Relaxed structures: AlBN2

A uniaxial stress strained AlBN2 along [100]. Positive strain is tensile. Indices refer to the conventional cell of the ordered crystal (Pmc21). The atoms and the rest of the lattice relaxed, so that the only stress is the imposed one.

AlBN2 (Pmc21), +1% uniaxial strain along [100], relaxed in PBEsol (VASP):
{"group": "Pmc2_1", "cell": {"a": 2.845, "b": 5.007, "c": 4.549}, "sites": [["Al", "2a", 0, 0.3215, 0.4916], ["B", "2b", 0.5, 0.15, 0.0036], ["N", "2a", 0, 0.3086, 0.9067], ["N", "2b", 0.5, 0.1263, 0.3481]]}

AlBN2 (Pmc21), +1% uniaxial strain along [100], relaxed in r2SCAN (GPAW):
{"group": "Pmc2_1", "cell": {"a": 2.854, "b": 5.0, "c": 4.549}, "sites": [["Al", "2a", 0, 0.3212, 0.4917], ["B", "2b", 0.5, 0.1493, 0.004], ["N", "2a", 0, 0.3097, 0.9054], ["N", "2b", 0.5, 0.1275, 0.3489]]}

AlBN2 (Pmc21), +1% uniaxial strain along [100], relaxed in LDA (CP2K):
{"group": "Pmc2_1", "cell": {"a": 2.819, "b": 4.955, "c": 4.518}, "sites": [["Al", "2a", 0, 0.322, 0.492], ["B", "2b", 0.5, 0.1505, 0.0035], ["N", "2a", 0, 0.3088, 0.9054], ["N", "2b", 0.5, 0.128, 0.3491]]}

AlBN2 (Pmc21), +2% uniaxial strain along [100], relaxed in PBEsol (VASP):
{"group": "Pmc2_1", "cell": {"a": 2.873, "b": 4.999, "c": 4.541}, "sites": [["Al", "2a", 0, 0.3212, 0.4907], ["B", "2b", 0.5, 0.1495, 0.004], ["N", "2a", 0, 0.308, 0.9067], ["N", "2b", 0.5, 0.1271, 0.3487]]}

AlBN2 (Pmc21), +2% uniaxial strain along [100], relaxed in r2SCAN (GPAW):
{"group": "Pmc2_1", "cell": {"a": 2.882, "b": 4.992, "c": 4.541}, "sites": [["Al", "2a", 0, 0.321, 0.4908], ["B", "2b", 0.5, 0.1487, 0.0045], ["N", "2a", 0, 0.3091, 0.9053], ["N", "2b", 0.5, 0.1283, 0.3495]]}

AlBN2 (Pmc21), +2% uniaxial strain along [100], relaxed in LDA (CP2K):
{"group": "Pmc2_1", "cell": {"a": 2.847, "b": 4.947, "c": 4.511}, "sites": [["Al", "2a", 0, 0.3218, 0.4912], ["B", "2b", 0.5, 0.15, 0.0038], ["N", "2a", 0, 0.3082, 0.9054], ["N", "2b", 0.5, 0.1288, 0.3496]]}

AlBN2 (Pmc21), +3% uniaxial strain along [100], relaxed in PBEsol (VASP):
{"group": "Pmc2_1", "cell": {"a": 2.901, "b": 4.99, "c": 4.533}, "sites": [["Al", "2a", 0, 0.321, 0.4897], ["B", "2b", 0.5, 0.149, 0.0043], ["N", "2a", 0, 0.3074, 0.9066], ["N", "2b", 0.5, 0.1279, 0.3493]]}

AlBN2 (Pmc21), +3% uniaxial strain along [100], relaxed in r2SCAN (GPAW):
{"group": "Pmc2_1", "cell": {"a": 2.91, "b": 4.985, "c": 4.533}, "sites": [["Al", "2a", 0, 0.3208, 0.4898], ["B", "2b", 0.5, 0.1481, 0.0049], ["N", "2a", 0, 0.3085, 0.9052], ["N", "2b", 0.5, 0.1291, 0.3501]]}

AlBN2 (Pmc21), +3% uniaxial strain along [100], relaxed in LDA (CP2K):
{"group": "Pmc2_1", "cell": {"a": 2.874, "b": 4.94, "c": 4.503}, "sites": [["Al", "2a", 0, 0.3216, 0.4903], ["B", "2b", 0.5, 0.1495, 0.0041], ["N", "2a", 0, 0.3077, 0.9054], ["N", "2b", 0.5, 0.1296, 0.3502]]}

AlBN2 (Pmc21), +3% uniaxial strain along [100], other dimensions held, relaxed in PBEsol (VASP):
{"group": "Pmc2_1", "cell": {"a": 2.901, "b": 5.014, "c": 4.556}, "sites": [["Al", "2a", 0, 0.321, 0.4902], ["B", "2b", 0.5, 0.1488, 0.0043], ["N", "2a", 0, 0.3076, 0.9064], ["N", "2b", 0.5, 0.1276, 0.349]]}

AlBN2 (Pmc21), +3% uniaxial strain along [100], other dimensions held, relaxed in r2SCAN (GPAW):
{"group": "Pmc2_1", "cell": {"a": 2.91, "b": 5.007, "c": 4.556}, "sites": [["Al", "2a", 0, 0.3209, 0.4904], ["B", "2b", 0.5, 0.148, 0.0049], ["N", "2a", 0, 0.3087, 0.905], ["N", "2b", 0.5, 0.1288, 0.3498]]}

AlBN2 (Pmc21), +3% uniaxial strain along [100], other dimensions held, relaxed in LDA (CP2K):
{"group": "Pmc2_1", "cell": {"a": 2.874, "b": 4.962, "c": 4.525}, "sites": [["Al", "2a", 0, 0.3215, 0.4907], ["B", "2b", 0.5, 0.1494, 0.0041], ["N", "2a", 0, 0.3079, 0.9053], ["N", "2b", 0.5, 0.1293, 0.3499]]}
